Relaxed structures: Pt3Ni2CuAl6

In Pt3Ni2CuAl6, one Ni atom in 4 was replaced by Fe or Au. All runs used one cell of 24 atoms, in which the atoms and the lattice relaxed.

Pt3Ni2CuAl6 (P2/m), relaxed in PBEsol:
{"group": "P2/m", "cell": {"a": 5.828, "b": 3.134, "c": 9.221, "beta": 108.31}, "sites": [["Al", "1f", 0, 0.5, 0.5], ["Al", "1h", 0.5, 0.5, 0.5], ["Al", "2n", 0.1572, 0.5, 0.828], ["Al", "2n", 0.3293, 0.5, 0.1719], ["Cu", "1d", 0.5, 0, 0], ["Ni", "2m", 0.1684, 0, 0.337], ["Pt", "1a", 0, 0, 0], ["Pt", "2m", 0.3332, 0, 0.6663]]}

Pt3Ni2CuAl6 (P2/m), relaxed in HSE06:
{"group": "P2/m", "cell": {"a": 5.89, "b": 3.09, "c": 9.328, "beta": 108.36}, "sites": [["Al", "1f", 0, 0.5, 0.5], ["Al", "1h", 0.5, 0.5, 0.5], ["Al", "2n", 0.1535, 0.5, 0.8262], ["Al", "2n", 0.3273, 0.5, 0.1738], ["Cu", "1d", 0.5, 0, 0], ["Ni", "2m", 0.1699, 0, 0.3397], ["Pt", "1a", 0, 0, 0], ["Pt", "2m", 0.3337, 0, 0.6674]]}

Fe substituting for Ni in Pt3Ni2CuAl6 (P2/m), 1 in 4, spin-polarized, relaxed in PBEsol:
24
Lattice="0 0 -6.358 -5.7606 0 -3.179 -2.8804 8.7108 0" pbc="T T T"
Al -4.355 1.494 -7.951
Al -7.244 7.212 -7.947
Pt -5.743 -0.001 -6.358
Pt -0.018 0.023 -6.358
Ni -5.741 2.903 -6.358
Pt -2.868 2.891 -6.358
Pt -5.75 5.803 -6.358
Ni -2.882 5.786 -6.358
Cu -5.745 8.7 -6.358
Al -4.355 1.494 -4.765
Al -1.406 1.495 -4.754
Al -4.311 4.362 -4.762
Al -1.45 4.361 -4.751
Al -7.244 7.212 -4.769
Al -4.278 7.212 -4.752
Cu -2.898 0.01 -3.179
Ni -5.779 2.932 -3.179
Pt -2.893 2.908 -3.179
Pt -5.771 5.795 -3.179
Fe -2.878 5.799 -3.179
Al -1.406 1.495 -1.604
Al -4.311 4.362 -1.596
Al -1.45 4.361 -1.607
Al -4.278 7.212 -1.607

Fe substituting for Ni in Pt3Ni2CuAl6 (P2/m), 1 in 4, spin-polarized, relaxed in HSE06 (doubtful):
24
Lattice="0 0 -6.2178 -5.8665 -0.0001 -3.1089 -2.933 8.8593 0" pbc="T T T"
Al -4.453 1.539 -7.779
Al -7.388 7.325 -7.765
Pt -5.839 0.035 -6.218
Pt -0.028 0.029 -6.218
Pt -2.92 2.929 -6.218
Ni -5.838 2.974 -6.218
Pt -5.812 5.893 -6.218
Ni -2.935 5.86 -6.218
Cu -5.851 8.848 -6.218
Al -4.453 1.539 -4.657
Al -1.413 1.539 -4.654
Al -7.388 7.325 -4.671
Al -4.392 4.428 -4.648
Al -1.473 4.428 -4.641
Al -4.345 7.326 -4.643
Cu -2.952 0.009 -3.109
Pt -2.946 2.913 -3.109
Ni -5.893 3.011 -3.109
Pt -5.919 5.905 -3.109
Fe -2.931 5.876 -3.109
Al -1.413 1.539 -1.563
Al -4.392 4.428 -1.57
Al -1.473 4.428 -1.576
Al -4.345 7.326 -1.575

Au substituting for Ni in Pt3Ni2CuAl6 (P2/m), 1 in 4, relaxed in PBEsol:
24
Lattice="0 0 -6.2175 -5.9397 -0.0051 -3.1087 -2.9623 8.8652 0" pbc="T T T"
Al -4.501 1.521 -7.773
Al -7.369 4.362 -7.82
Al -7.404 7.405 -7.812
Al -4.505 4.363 -7.731
Pt -5.938 0.047 -6.217
Cu -3.019 0.053 -6.217
Pt -2.973 2.95 -6.217
Ni -5.996 2.965 -6.217
Pt -5.878 5.901 -6.217
Ni -2.966 5.868 -6.217
Pt -2.965 8.852 -6.217
Al -4.501 1.521 -4.662
Al -1.433 1.526 -4.686
Al -4.505 4.363 -4.704
Al -4.463 7.404 -4.709
Al -7.369 4.362 -4.615
Al -7.404 7.405 -4.623
Cu -2.914 0.035 -3.109
Pt -2.96 2.886 -3.109
Ni -5.878 2.951 -3.109
Pt -5.995 5.913 -3.109
Au -2.966 5.868 -3.109
Al -1.433 1.526 -1.532
Al -4.463 7.404 -1.508

Au substituting for Ni in Pt3Ni2CuAl6 (P2/m), 1 in 4, relaxed in HSE06:
24
Lattice="0 0 -6.2079 -5.96 -0.0068 -3.1039 -2.9699 8.9227 0" pbc="T T T"
Al -4.53 1.544 -7.762
Al -7.388 4.387 -7.816
Al -7.441 7.441 -7.807
Al -4.523 4.388 -7.71
Pt -5.946 0.04 -6.208
Cu -3.026 0.054 -6.208
Ni -6.023 2.996 -6.208
Pt -2.979 2.961 -6.208
Pt -5.901 5.947 -6.208
Ni -2.972 5.89 -6.208
Pt -2.985 8.91 -6.208
Al -4.53 1.544 -4.654
Al -1.423 1.55 -4.672
Al -4.523 4.388 -4.706
Al -4.465 7.439 -4.707
Al -7.388 4.387 -4.6
Al -7.441 7.441 -4.608
Cu -2.924 0.035 -3.104
Pt -2.975 2.901 -3.104
Ni -5.891 2.981 -3.104
Au -2.976 5.888 -3.104
Pt -6.009 5.964 -3.104
Al -1.423 1.55 -1.536
Al -4.465 7.439 -1.501
